Relaxed structures: Ta2NiSe5

In a sheet of Ta2NiSe5, a fraction x of the Ni atoms was replaced by Zn. Every composition used one cell of 16 atoms with 2 of these sites, and the atoms and the in-plane lattice relaxed.

A sheet of Ta4ZnNiSe10, relaxed in PBE (VASP):
16
Lattice="3.5596 0 0 0 15.6843 0 0 0 17.4299" pbc="T T F"
Se 1.78 1.892 6.48
Se 1.78 5.95 6.48
Se 0 8.901 7.313
Se 0 14.625 7.313
Zn 1.78 3.921 7.784
Se 1.78 11.763 7.838
Ta 0 1.229 8.295
Ta 0 6.613 8.295
Ta 1.78 9.543 9.223
Ta 1.78 13.984 9.223
Se 0 3.921 9.434
Ni 0 11.763 9.44
Se 1.78 0.812 10.149
Se 1.78 7.03 10.149
Se 0 10.027 11.012
Se 0 13.5 11.012

A sheet of Ta2ZnSe5, relaxed in PBE (VASP):
16
Lattice="3.565 0 0 0 15.9403 0 0 0 17.4527" pbc="T T F"
Se 1.782 1.876 6.405
Se 1.782 6.094 6.405
Se 0 9.088 7.315
Se 0 14.822 7.315
Zn 1.782 3.985 7.599
Ta 0 1.271 8.237
Ta 0 6.699 8.237
Se 1.782 11.955 8.173
Ta 1.782 9.242 9.216
Ta 1.782 14.669 9.216
Se 0 3.985 9.28
Zn 0 11.955 9.854
Se 1.782 1.118 10.137
Se 1.782 6.852 10.137
Se 0 9.846 11.048
Se 0 14.064 11.048
